Relaxed structures: GeSiO4

A uniaxial stress strained GeSiO4 along [100]. Positive strain is tensile. Indices refer to the conventional cell of the ordered crystal (C2). On the tetragonal axes of the simpler crystal in which Si and Ge aren't told apart, [100] is of the type <101>. The atoms and the rest of the lattice relaxed, so that the only stress is the imposed one.

GeSiO4 (C2), relaxed in PBE (GPAW):
{"group": "C2", "cell": {"a": 9.042, "b": 5.043, "c": 9.068, "beta": 112.37}, "sites": [["Ge", "4c", 0.0687, 0.4363, 0.1931], ["O", "2a", 0, 0.2923, 0], ["O", "2b", 0, 0.8188, 0.5], ["O", "4c", 0.0618, 0.6972, 0.8057], ["O", "4c", 0.072, 0.1753, 0.325], ["O", "4c", 0.2363, 0.0717, 0.7449], ["Si", "4c", 0.0563, 0.939, 0.6818]]}

GeSiO4 (C2), -1.5% uniaxial strain along [100], relaxed in PBE (GPAW):
{"group": "C2", "cell": {"a": 8.906, "b": 5.061, "c": 9.072, "beta": 111.74}, "sites": [["Ge", "4c", 0.0681, 0.4361, 0.1926], ["O", "2a", 0, 0.2946, 0], ["O", "2b", 0, 0.8216, 0.5], ["O", "4c", 0.0646, 0.6941, 0.8039], ["O", "4c", 0.0755, 0.1715, 0.323], ["O", "4c", 0.236, 0.0763, 0.7446], ["Si", "4c", 0.0555, 0.9389, 0.6814]]}

GeSiO4 (C2), -0.75% uniaxial strain along [100], relaxed in PBE (GPAW):
{"group": "C2", "cell": {"a": 8.974, "b": 5.052, "c": 9.071, "beta": 112.07}, "sites": [["Ge", "4c", 0.0684, 0.4362, 0.1928], ["O", "2a", 0, 0.2934, 0], ["O", "2b", 0, 0.8202, 0.5], ["O", "4c", 0.0632, 0.6956, 0.8048], ["O", "4c", 0.0738, 0.1733, 0.324], ["O", "4c", 0.2361, 0.0742, 0.7448], ["Si", "4c", 0.0559, 0.939, 0.6816]]}

GeSiO4 (C2), +0.75% uniaxial strain along [100], relaxed in PBE (GPAW):
{"group": "C2", "cell": {"a": 9.11, "b": 5.034, "c": 9.066, "beta": 112.66}, "sites": [["Ge", "4c", 0.0689, 0.4364, 0.1933], ["O", "2a", 0, 0.2913, 0], ["O", "2b", 0, 0.8174, 0.5], ["O", "4c", 0.0605, 0.6988, 0.8066], ["O", "4c", 0.0702, 0.1772, 0.326], ["O", "4c", 0.2365, 0.0692, 0.745], ["Si", "4c", 0.0567, 0.939, 0.682]]}

GeSiO4 (C2), +1.5% uniaxial strain along [100], relaxed in PBE (GPAW):
{"group": "C2", "cell": {"a": 9.178, "b": 5.025, "c": 9.065, "beta": 112.94}, "sites": [["Ge", "4c", 0.069, 0.4365, 0.1935], ["O", "2a", 0, 0.2905, 0], ["O", "2b", 0, 0.8162, 0.5], ["O", "4c", 0.0592, 0.7004, 0.8073], ["O", "4c", 0.0682, 0.1792, 0.3267], ["O", "4c", 0.2367, 0.0665, 0.7451], ["Si", "4c", 0.0573, 0.939, 0.6822]]}

GeSiO4 (C2), +1.5% uniaxial strain along [100], other dimensions held, relaxed in PBE (GPAW):
{"group": "C2", "cell": {"a": 9.178, "b": 5.043, "c": 9.088, "beta": 112.67}, "sites": [["Ge", "4c", 0.0689, 0.4365, 0.1934], ["O", "2a", 0, 0.2934, 0], ["O", "2b", 0, 0.8189, 0.5], ["O", "4c", 0.0585, 0.6999, 0.8058], ["O", "4c", 0.0674, 0.1788, 0.3252], ["O", "4c", 0.2368, 0.0647, 0.7449], ["Si", "4c", 0.0573, 0.9389, 0.682]]}
